BaMn3O7 (Pmmn)

The starting structure is that of SrV3O7 (Pmmn), with V replaced by Mn, and Sr replaced by Ba.

VASP relaxed the atoms and the lattice in PBE+U, with PBE PAW potentials (O, Mn_pv, Ba_sv_GW), a 520 eV cutoff, Gaussian smearing of 0.05 eV, U = 3.9 eV on Mn d and 4×2×4 k-points along the computed cell's own vectors. r2SCAN was run once at that geometry, with no U, from the same starting spins. The spins are collinear and spin–orbit coupling is left out, so no moment has an orbital part. An atom's moment is the part within a sphere round it, so the atoms' moments needn't add up to the cell's. In a test, such moments on V to Ni lay typically 0.2 to 0.4 μB from measured ordered moments. In a test, a search of spin orders like the one below ended with antiparallel spins for three in four known antiferromagnets, and with parallel ones for seven in eight ferromagnets.

Computing times, on virtual CPUs of a shared server
Method | k-points | Work | Runs | Total CPU time
PBE+U (VASP) | 4×2×4 | 1 cell of 22 atoms, relaxed | 7 | 4.6 h
r2SCAN (VASP) | 4×2×4 | 1 cell of 22 atoms, fixed geometry | 1 | 68 min
A total includes any relaxation, mostly from another method's geometry, and further runs for band edges, spin states, other properties or references, whose cells and meshes can differ.

The PBE+U formation energy is against the pure elements, each relaxed by the same method but with no U on Mn. It includes the fitted corrections of Wang et al. (2021) that the Materials Project uses: −0.687 eV for each O and −1.668 eV for each Mn. In a test on known compounds, such values lay typically 0.05 eV per atom from measured enthalpies, and over 0.18 in one case of ten. It doesn't show whether the crystal is stable against other compounds.

The crystal is orthorhombic (Pmmn). Its 22-atom cell in JSON:
{"lattice_angstrom": [[5.3651, 0.0, 0.0], [0.0, 10.6628, 0.0], [0.0, 0.0, 5.8807]], "species": ["O", "O", "O", "O", "O", "O", "O", "O", "O", "O", "O", "O", "O", "O", "Mn", "Mn", "Mn", "Mn", "Mn", "Mn", "Ba", "Ba"], "fractional": [[0.5, 0.0, 0.6588], [0.0, 0.5, 0.3412], [0.0, 0.2091, 0.6475], [0.5, 0.2909, 0.3525], [0.5, 0.7091, 0.3525], [0.0, 0.7909, 0.6475], [0.7376, 0.1292, 0.0372], [0.2376, 0.3708, 0.9628], [0.7624, 0.6292, 0.9628], [0.2624, 0.8708, 0.0372], [0.7624, 0.3708, 0.9628], [0.2624, 0.1292, 0.0372], [0.7376, 0.8708, 0.0372], [0.2376, 0.6292, 0.9628], [0.5, 0.0, 0.9495], [0.5, 0.2638, 0.07], [0.5, 0.7362, 0.07], [0.0, 0.5, 0.0505], [0.0, 0.2362, 0.93], [0.0, 0.7638, 0.93], [0.0, 0.0, 0.4458], [0.5, 0.5, 0.5542]]}

Spin moments in μB, in the same order of atoms:
PBE+U: 0.06 −0.06 0.09 −0.09 −0.09 0.09 −0.03 0.03 0.03 −0.03 0.03 −0.03 −0.03 0.03 3.02 −2.83 −2.83 −3.02 2.83 2.83 0.01 −0.01
r2SCAN: 0.18 −0.18 0.20 −0.20 −0.20 0.20 −0.01 0.01 0.01 −0.01 0.01 −0.01 −0.01 0.01 2.77 −2.58 −2.58 −2.77 2.58 2.58 0.01 −0.01

Net spin moment of the 22-atom cell: PBE+U gives 0.00 μB, r2SCAN gives 0.00 μB
Formation energy: PBE+U gives −1.876 eV/atom
Volume: PBE+U gives 15.29 Å³ per atom

In PBE+U the state given has antiparallel spins that cancel, and a gap at the computed k-points. Its spins started with sizes of 5 μB on Mn. The crystal was first relaxed from a start with parallel spins, and two other patterns of signs were then tried at that geometry. The lower lay 4 meV per atom of Mn below the first state, so it was relaxed in its turn and is the one given. The first had parallel spins, with a net moment of 18.00 μB for this cell. So small a difference leaves the true order open. The relaxation kept the symmetry of the atoms and their starting spins. Any distortions of under 0.02 Å were then averaged out.